Relaxed structures: C8H10N2O6

Hydrostatic pressure was applied to C8H10N2O6. The atoms and the lattice relaxed at each pressure.

C8H10N2O6 (P1), relaxed in HSE06+D3 (VASP):
26
Lattice="4.8464 -0.0257 -0.0467 -0.4799 5.2997 -0.063 -2.0563 -0.6642 9.2746" pbc="T T T"
H 3.736 1.019 -0.005
O 2.142 3.769 0.314
C 2.313 2.57 0.395
O 1.738 1.791 1.291
H 0.01 4.589 1.331
H 1.14 2.349 1.907
C -0.398 4.282 2.286
H 3.41 0.485 2.445
N 0.131 3.199 2.845
C 3.407 4.935 2.853
C -0.336 2.806 4.029
N 2.928 4.534 4.024
H 0.113 1.944 4.506
C -1.367 3.494 4.644
H 2.229 -0.045 4.914
O 1.466 0.399 5.443
H 3.085 3.168 5.557
C 1.412 -0.096 6.651
O -0.412 1.441 6.891
O 1.684 4.324 6.985
H -1.222 1.62 7.411
C 0.38 0.519 7.575
H 1.78 2.873 7.934
H -0.205 -0.312 7.987
O 2.175 2.033 8.251
C 1.185 1.162 8.728

C8H10N2O6 (P1), at 1.5 GPa, relaxed in HSE06+D3 (VASP):
26
Lattice="4.7693 -0.0942 -0.1156 -0.5459 5.1322 -0.0926 -2.1456 -0.6795 9.0454" pbc="T T T"
H 3.651 0.882 -0.011
O 2.048 3.643 0.242
C 2.235 2.448 0.361
H -0.02 4.496 1.245
O 1.67 1.691 1.277
H 1.057 2.268 1.882
C -0.449 4.184 2.187
H 3.329 0.468 2.283
C 3.26 4.755 2.665
N 0.069 3.103 2.754
N 2.753 4.337 3.816
C -0.421 2.695 3.923
H 0.029 1.84 4.406
C -1.475 3.365 4.512
H 2.139 -0.083 4.687
O 1.362 0.355 5.22
H 2.872 2.958 5.338
C 1.276 -0.191 6.4
O -0.565 1.31 6.656
O 1.477 4.048 6.684
H -1.354 1.512 7.202
C 0.229 0.383 7.327
H -0.348 -0.461 7.72
H 1.628 2.702 7.667
O 2.026 1.876 8.023
C 1.026 1.014 8.489

C8H10N2O6 (P1), at 1.5 GPa, relaxed in rVV10 (our DFT code):
26
Lattice="4.8177 -0.0805 -0.1824 -0.5381 5.0697 -0.1177 -2.3007 -0.7382 8.9295" pbc="T T T"
H 3.684 0.857 -0.052
O 2.033 3.627 0.248
C 2.243 2.423 0.33
O 1.666 1.625 1.245
H -0.077 4.485 1.204
H 1.041 2.21 1.834
H 3.241 0.498 2.212
C -0.507 4.166 2.153
C 3.225 4.734 2.556
N 0.032 3.08 2.728
N 2.738 4.272 3.717
C -0.452 2.65 3.909
H 2.398 -0.287 4.344
H 0.032 1.798 4.392
C -1.529 3.29 4.509
O 1.264 0.309 5.009
H 2.844 2.914 5.271
C 1.189 -0.214 6.181
O -0.724 1.249 6.499
O 1.43 3.964 6.486
C 0.119 0.312 7.15
H -1.524 1.396 7.069
H -0.451 -0.551 7.533
H 1.525 2.65 7.488
O 1.927 1.832 7.907
C 0.902 0.946 8.339

C8H10N2O6 (P1), at 1.5 GPa, relaxed in r2SCAN+D3(BJ) (our DFT code):
26
Lattice="4.7516 -0.131 -0.1468 -0.5832 5.1267 -0.1036 -2.1941 -0.6895 8.9458" pbc="T T T"
H 3.625 0.843 -0.006
O 2.016 3.613 0.212
C 2.201 2.42 0.345
H -0.062 4.501 1.194
O 1.621 1.666 1.257
H 1.002 2.264 1.849
C -0.491 4.191 2.137
H 3.308 0.449 2.223
C 3.199 4.725 2.588
N 0.025 3.103 2.701
N 2.687 4.302 3.739
C -0.469 2.691 3.871
H -0.019 1.831 4.346
C -1.524 3.359 4.463
H 2.116 -0.112 4.603
O 1.319 0.328 5.122
H 2.802 2.914 5.257
C 1.229 -0.227 6.3
O -0.62 1.274 6.541
O 1.403 4.019 6.58
H -1.402 1.478 7.095
C 0.165 0.335 7.218
H -0.421 -0.506 7.605
H 1.546 2.65 7.571
O 1.96 1.83 7.923
C 0.956 0.967 8.392

C8H10N2O6 (P1), at 3 GPa, relaxed in HSE06+D3 (VASP):
26
Lattice="4.7409 -0.0863 -0.1703 -0.5399 4.9872 -0.1225 -2.2489 -0.7346 8.8013" pbc="T T T"
H 3.633 0.831 -0.039
O 2 3.576 0.224
C 2.209 2.385 0.328
O 1.649 1.617 1.243
H -0.075 4.43 1.173
H 1.026 2.195 1.827
C -0.502 4.106 2.111
H 3.185 0.501 2.198
C 3.161 4.656 2.528
N 0.031 3.034 2.676
N 2.677 4.189 3.667
C -0.446 2.594 3.837
H 2.331 -0.276 4.316
H 0.039 1.751 4.316
C -1.523 3.216 4.429
O 1.282 0.298 4.952
H 2.771 2.817 5.186
C 1.183 -0.234 6.104
O -0.699 1.213 6.414
O 1.394 3.854 6.391
H -1.485 1.382 6.975
C 0.125 0.29 7.054
H -0.434 -0.569 7.436
H 1.522 2.595 7.368
O 1.913 1.784 7.784
C 0.911 0.914 8.222

C8H10N2O6 (P1), at 3 GPa, relaxed in rVV10 (our DFT code):
26
Lattice="4.7742 -0.1175 -0.2127 -0.5758 4.9851 -0.127 -2.3386 -0.7365 8.7881" pbc="T T T"
H 3.639 0.787 -0.037
O 1.984 3.564 0.208
C 2.2 2.362 0.321
O 1.626 1.584 1.246
H -0.091 4.447 1.151
H 0.987 2.187 1.827
H 3.208 0.501 2.132
C -0.532 4.122 2.091
C 3.726 -0.339 2.584
N -0.004 3.033 2.663
N 2.644 4.168 3.601
C -0.502 2.588 3.831
H 2.349 -0.303 4.231
H -0.015 1.74 4.314
C -1.594 3.212 4.417
O 1.218 0.305 4.897
H 2.716 2.783 5.132
C 1.125 -0.251 6.051
O 1.325 3.832 6.33
O -0.794 1.19 6.373
C 0.048 0.25 7.017
H -1.584 1.348 6.953
H 1.451 2.569 7.343
H -0.518 -0.618 7.391
O 1.856 1.758 7.778
C 0.828 0.878 8.208

C8H10N2O6 (P1), at 3 GPa, relaxed in r2SCAN+D3(BJ) (our DFT code):
26
Lattice="4.7354 -0.1324 -0.192 -0.5878 4.9807 -0.1352 -2.2828 -0.7403 8.7076" pbc="T T T"
H 3.613 0.793 -0.03
O 1.971 3.547 0.196
C 2.179 2.357 0.315
H -0.126 4.427 1.12
O 1.601 1.591 1.222
H 0.966 2.188 1.792
H 3.178 0.463 2.149
C -0.548 4.106 2.061
C 3.108 4.61 2.461
N -0.015 3.028 2.623
N 2.621 4.138 3.602
C -0.493 2.586 3.787
H 2.319 -0.315 4.254
H -0.007 1.741 4.258
C -1.57 3.206 4.383
O 1.253 0.278 4.865
H 2.718 2.759 5.118
C 1.153 -0.265 6.013
O -0.74 1.177 6.313
O 1.327 3.829 6.293
H -1.522 1.346 6.879
C 0.078 0.244 6.958
H -0.487 -0.615 7.334
H 1.456 2.545 7.279
O 1.865 1.741 7.69
C 0.86 0.871 8.134

C8H10N2O6 (P1), at 4.5 GPa, relaxed in HSE06+D3 (VASP):
26
Lattice="4.7045 -0.1224 -0.1917 -0.5767 4.9147 -0.1261 -2.2715 -0.7239 8.6902" pbc="T T T"
H 3.599 0.774 -0.031
O 1.955 3.518 0.198
C 2.173 2.33 0.324
H -0.096 4.376 1.129
O 1.618 1.574 1.247
H 0.983 2.16 1.825
H 3.157 0.487 2.127
C -0.53 4.055 2.063
C 3.094 4.57 2.451
N -0.006 2.984 2.633
N 2.6 4.099 3.583
C -0.491 2.542 3.789
H 2.303 -0.292 4.221
H -0.004 1.704 4.271
C -1.574 3.159 4.369
O 1.238 0.296 4.859
H 2.67 2.722 5.096
C 1.136 -0.252 6
O -0.753 1.173 6.319
O 1.319 3.767 6.276
H -1.53 1.352 6.891
C 0.073 0.248 6.952
H -0.481 -0.617 7.325
H 1.463 2.542 7.253
O 1.858 1.736 7.68
C 0.858 0.868 8.119

C8H10N2O6 (P1), at 4.5 GPa, relaxed in rVV10 (our DFT code):
26
Lattice="4.735 -0.151 -0.228 -0.6095 4.9203 -0.1295 -2.3484 -0.7249 8.6912" pbc="T T T"
H 3.606 0.738 -0.027
O 1.942 3.514 0.183
C 2.165 2.316 0.318
H -0.107 4.399 1.114
O 1.593 1.549 1.249
H 0.942 2.158 1.827
C -0.555 4.076 2.05
H 3.18 0.485 2.073
C 3.695 -0.355 2.524
N -0.035 2.987 2.625
N 2.568 4.082 3.529
C -0.542 2.538 3.787
H 2.313 -0.318 4.155
H -0.055 1.693 4.271
C -1.64 3.156 4.362
O 1.184 0.3 4.818
H 2.618 2.688 5.052
C 1.091 -0.266 5.966
O 1.265 3.758 6.239
O -0.831 1.16 6.293
C 0.009 0.217 6.93
H -1.613 1.329 6.882
H 1.406 2.525 7.25
H -0.553 -0.656 7.297
O 1.815 1.717 7.69
C 0.788 0.84 8.121

C8H10N2O6 (P1), at 4.5 GPa, relaxed in r2SCAN+D3(BJ) (our DFT code):
26
Lattice="4.6995 -0.1653 -0.2122 -0.6209 4.9127 -0.1375 -2.3042 -0.7295 8.5997" pbc="T T T"
H 3.582 0.74 -0.021
O 1.929 3.493 0.169
C 2.147 2.306 0.312
H -0.143 4.382 1.079
O 1.576 1.554 1.229
H 0.928 2.159 1.79
C -0.572 4.063 2.017
H 3.149 0.453 2.083
C 3.666 -0.381 2.527
N -0.048 2.985 2.581
N 2.546 4.052 3.521
C -0.534 2.538 3.739
H 2.29 -0.331 4.163
H -0.044 1.697 4.213
C -1.619 3.15 4.324
O 1.212 0.28 4.778
H 2.62 2.664 5.028
C 1.105 -0.283 5.914
O -0.79 1.142 6.223
O 1.249 3.739 6.18
H -1.565 1.32 6.798
C 0.027 0.206 6.86
H -0.533 -0.657 7.23
H 1.4 2.494 7.166
O 1.814 1.696 7.589
C 0.81 0.828 8.035
